Relaxed structures: NbMo4Cr

Films of NbMo4Cr were cut with (110) or (101) faces. Each has the bulk's composition, and bare surfaces. The in-plane lattice was held at the bulk's, and all atoms relaxed.

NbMo4Cr (P4/mmm), relaxed in PBEsol:
{"group": "P4/mmm", "cell": {"a": 3.107, "c": 9.327}, "sites": [["Cr", "1d", 0.5, 0.5, 0.5], ["Mo", "2g", 0, 0, 0.342], ["Mo", "2h", 0.5, 0.5, 0.1762], ["Nb", "1a", 0, 0, 0]]}

NbMo4Cr (P4/mmm), relaxed in r2SCAN+rVV10:
{"group": "P4/mmm", "cell": {"a": 3.121, "c": 9.377}, "sites": [["Cr", "1d", 0.5, 0.5, 0.5], ["Mo", "2g", 0, 0, 0.3421], ["Mo", "2h", 0.5, 0.5, 0.1764], ["Nb", "1a", 0, 0, 0]]}

The (110) surface of NbMo4Cr (P4/mmm), 8.8 Å film, relaxed in r2SCAN:
24
Lattice="9.3975 0 0 0 4.4243 0 0 0 19.5937" pbc="T T F"
Nb 0 2.212 6.392
Mo 1.662 0 6.501
Mo 7.735 0 6.501
Mo 3.22 2.212 6.611
Mo 6.177 2.212 6.611
Cr 4.699 0 6.794
Nb 0 0 8.642
Mo 3.198 0 8.706
Mo 6.199 0 8.706
Mo 1.631 2.212 8.664
Cr 4.699 2.212 8.722
Mo 7.767 2.212 8.664
Mo 1.631 0 10.929
Cr 4.699 0 10.871
Mo 7.767 0 10.929
Mo 3.198 2.212 10.888
Mo 6.199 2.212 10.888
Nb 0 2.212 10.952
Cr 4.699 2.212 12.8
Mo 3.22 0 12.983
Mo 6.177 0 12.983
Mo 1.662 2.212 13.092
Mo 7.735 2.212 13.092
Nb 0 0 13.202

The (110) surface of NbMo4Cr (P4/mmm), 8.8 Å film, relaxed in PBEsol:
24
Lattice="9.3274 0 0 0 4.3945 0 0 0 19.5937" pbc="T T F"
Nb 0 2.197 6.416
Mo 1.651 0 6.534
Mo 7.677 0 6.534
Mo 3.197 2.197 6.627
Mo 6.13 2.197 6.627
Cr 4.664 0 6.81
Nb 0 0 8.654
Mo 3.17 0 8.714
Mo 6.157 0 8.714
Mo 1.614 2.197 8.675
Cr 4.664 2.197 8.732
Mo 7.713 2.197 8.675
Mo 1.614 0 10.919
Cr 4.664 0 10.862
Mo 7.713 0 10.919
Nb 0 2.197 10.94
Mo 3.17 2.197 10.88
Mo 6.157 2.197 10.88
Cr 4.664 2.197 12.783
Mo 3.197 0 12.967
Mo 6.13 0 12.967
Mo 1.651 2.197 13.06
Mo 7.677 2.197 13.06
Nb 0 0 13.178

The (110) surface of NbMo4Cr (P4/mmm), 8.8 Å film, relaxed in r2SCAN+rVV10:
24
Lattice="9.3773 0 0 0 4.4135 0 0 0 19.5937" pbc="T T F"
Nb 0 2.207 6.394
Mo 1.659 0 6.504
Mo 7.718 0 6.504
Mo 3.214 2.207 6.613
Mo 6.163 2.207 6.613
Cr 4.689 0 6.795
Nb 0 0 8.645
Mo 3.191 0 8.709
Mo 6.186 0 8.709
Mo 1.626 2.207 8.667
Cr 4.689 2.207 8.726
Mo 7.751 2.207 8.667
Mo 1.626 0 10.927
Cr 4.689 0 10.868
Mo 7.751 0 10.927
Nb 0 2.207 10.949
Mo 3.191 2.207 10.885
Mo 6.186 2.207 10.885
Cr 4.689 2.207 12.799
Mo 3.214 0 12.981
Mo 6.163 0 12.981
Mo 1.659 2.207 13.09
Mo 7.718 2.207 13.09
Nb 0 0 13.199

The (101) surface of NbMo4Cr (P4/mmm), 11.8 Å film, relaxed in r2SCAN:
24
Lattice="9.9045 0 0 0 3.1285 0 0 0 23.8638" pbc="T T F"
Mo 5.553 0 6.726
Mo 1.124 1.564 6.666
Nb 9.012 0 7.342
Cr 4.002 1.564 7.651
Mo 6.876 1.564 8.369
Mo 2.031 0 8.511
Mo 4.868 0 9.524
Mo 0.076 1.564 9.455
Nb 7.921 0 10.395
Cr 2.963 1.564 10.497
Mo 1.059 0 11.446
Mo 5.882 1.564 11.435
Mo 3.897 0 12.417
Mo 8.979 1.564 12.429
Cr 1.994 1.564 13.366
Nb 6.94 0 13.469
Mo 0.089 0 14.339
Mo 4.881 1.564 14.409
Mo 2.926 0 15.353
Mo 7.986 1.564 15.495
Cr 0.954 1.564 16.212
Nb 5.849 0 16.522
Mo 9.308 0 17.138
Mo 3.833 1.564 17.197

The (101) surface of NbMo4Cr (P4/mmm), 11.8 Å film, relaxed in PBEsol:
24
Lattice="9.8314 0 0 0 3.1074 0 0 0 23.8638" pbc="T T F"
Mo 1.127 1.554 6.714
Mo 5.524 0 6.751
Nb 8.941 0 7.376
Cr 3.971 1.554 7.661
Mo 6.835 1.554 8.396
Mo 2.022 0 8.55
Mo 4.837 0 9.53
Mo 0.07 1.554 9.472
Nb 7.864 0 10.408
Cr 2.936 1.554 10.504
Mo 5.842 1.554 11.438
Mo 1.048 0 11.458
Mo 3.872 0 12.406
Mo 8.909 1.554 12.426
Cr 1.984 1.554 13.36
Nb 6.887 0 13.456
Mo 0.083 0 14.334
Mo 4.85 1.554 14.392
Mo 2.898 0 15.313
Mo 7.916 1.554 15.468
Cr 0.949 1.554 16.203
Nb 5.811 0 16.488
Mo 9.227 0 17.113
Mo 3.793 1.554 17.15

The (101) surface of NbMo4Cr (P4/mmm), 11.8 Å film, relaxed in r2SCAN+rVV10:
24
Lattice="9.8829 0 0 0 3.1208 0 0 0 23.8638" pbc="T T F"
Mo 5.542 0 6.731
Mo 1.13 1.56 6.675
Nb 8.99 0 7.348
Cr 3.988 1.56 7.657
Mo 6.861 1.56 8.377
Mo 2.028 0 8.524
Mo 4.858 0 9.528
Mo 0.074 1.56 9.458
Nb 7.904 0 10.398
Cr 2.955 1.56 10.5
Mo 1.057 0 11.449
Mo 5.87 1.56 11.437
Mo 3.889 0 12.415
Mo 8.958 1.56 12.427
Cr 1.99 1.56 13.364
Nb 6.925 0 13.466
Mo 0.088 0 14.336
Mo 4.872 1.56 14.405
Mo 2.917 0 15.34
Mo 7.968 1.56 15.487
Cr 0.958 1.56 16.207
Nb 5.839 0 16.516
Mo 9.287 0 17.133
Mo 3.816 1.56 17.189
